YK2BiSeS3 (Pm)

This crystal was modelled from YTl2BiS4 (P2/m) by replacing 25% of the S by Se in an ordered pattern, then replacing Tl by K.

How was it computed?
The geometry is from r2SCAN (our DFT code, 500 eV cutoff) under symmetry constraints. Single-point runs followed with the hybrid HSE06 (our DFT code). Values from PBEsol (our DFT code) follow a separate relaxation.

Computing times, on virtual CPUs of a shared AMD EPYC server
Method | k-points | One run
r2SCAN (our DFT code) | 4×6×3 | 83 s on 1 CPU
PBEsol (our DFT code) | 4×6×3 | 43 s on 1 CPU
r2SCAN+rVV10 (our DFT code) | 4×6×3 | 38 s on 1 CPU
HLE17 (VASP) | 4×6×3 | not given
HSE06 (our DFT code) | 2×3×2 | 56 s on 1 CPU
M11 (VASP) | 2×3×2 | not given
HSE06+BSE (VASP) | 5×8×4 | not given
One run is the wall time to compute the 8-atom cell from scratch, at fixed geometry with those k-points, plus any analysis of its bands, orbitals and charges, which differs between methods. The time of a method with +BSE in its name includes its semilocal bands and screening, but not the run whose gap it borrows.

Spin-orbit coupling is left out of the properties listed below, though the crystal holds Bi. The formation energy's elemental references include the S8 molecule.

Where are the atoms?
{"space_group": "Pm (No. 6)", "abc_angstrom": [7.179, 4.123, 7.777], "angles": [90, 107.79, 90], "sites": [["Se", "1a", 0.2344, 0, 0.7135], ["S", "1a", 0.7744, 0, 0.2943], ["S", "1b", 0.2542, 0.5, 0.2914], ["S", "1b", 0.7415, 0.5, 0.7015], ["Y", "1b", 0.9938, 0.5, 0.4919], ["K", "1a", 0.9947, 0, 0.0006], ["K", "1b", 0.5079, 0.5, 0.0088], ["Bi", "1a", 0.4991, 0, 0.4981]]}

What is known of its stability?
At 0 K, r2SCAN finds no imaginary vibration at the zone centre.

What does the calculation predict?
Property | r2SCAN | HSE06 | PBEsol
Band gap (eV) | 2.37 | 2.69 | 2.01
Formation energy (eV/atom) | −1.555 | n/a | −1.360
Volume per atom (Å³) | 27.40 | n/a | 26.60
Mean static permittivity | n/a | n/a | 19.6
Bulk modulus (GPa) | n/a | n/a | 42

In r2SCAN the gap is indirect; the valence edge is mainly S p and Se p. M11 typically makes a semiconductor's gap 4.2 eV too wide. The hybrid M11 in the program VASP disagrees on the band gap, giving 7.10 eV. Excitons were added by the Bethe-Salpeter equation (HSE06+BSE, in VASP), on r2SCAN bands moved rigidly to the gap of HSE06. The equation's k-mesh and limited bands can put its refractive index 5% off, or 10% near the absorption edge. HSE06's gap is often 1 to 3 eV too narrow in a wide-gap crystal, and about 1 eV in a thin film, which puts the excitons too low by as much, and an index up to 15% too high. In HSE06+BSE, the mean refractive index at 589 nm is 2.93.